Relaxed structures: Rb2MnF4

In Rb2MnF4, every Rb atom was replaced by Na, K or Cs. Each began in the structure of Rb2MnF4, and the atoms and the lattice relaxed within its symmetry.

Rb2MnF4 (Fmmm), spin-polarized, relaxed in PBEsol (GPAW):
{"group": "Fmmm", "cell": {"a": 5.982, "b": 5.984, "c": 13.736}, "sites": [["F", "8e", 0.25, 0.25, 0], ["F", "8i", 0, 0, 0.153], ["Mn", "4a", 0, 0, 0], ["Rb", "8i", 0, 0, 0.3543]]}

K2MnF4 (Fmmm), spin-polarized, relaxed in PBEsol (GPAW):
{"group": "Fmmm", "cell": {"a": 5.905, "b": 5.906, "c": 13.11}, "sites": [["F", "8e", 0.25, 0.25, 0], ["F", "8i", 0, 0, 0.1599], ["K", "8i", 0, 0, 0.3551], ["Mn", "4a", 0, 0, 0]]}

Cs2MnF4 (Fmmm), spin-polarized, relaxed in PBEsol (GPAW):
{"group": "Fmmm", "cell": {"a": 6.118, "b": 6.121, "c": 14.495}, "sites": [["Cs", "8i", 0, 0, 0.3531], ["F", "8e", 0.25, 0.25, 0], ["F", "8i", 0, 0, 0.1436], ["Mn", "4a", 0, 0, 0]]}

K2MnF4 (Fmmm), held on the lattice of Rb2MnF4, spin-polarized, relaxed in PBEsol (GPAW):
{"group": "Fmmm", "cell": {"a": 5.981, "b": 5.982, "c": 13.74}, "sites": [["F", "8e", 0.25, 0.25, 0], ["F", "8i", 0, 0, 0.1549], ["K", "8i", 0, 0, 0.3558], ["Mn", "4a", 0, 0, 0]]}
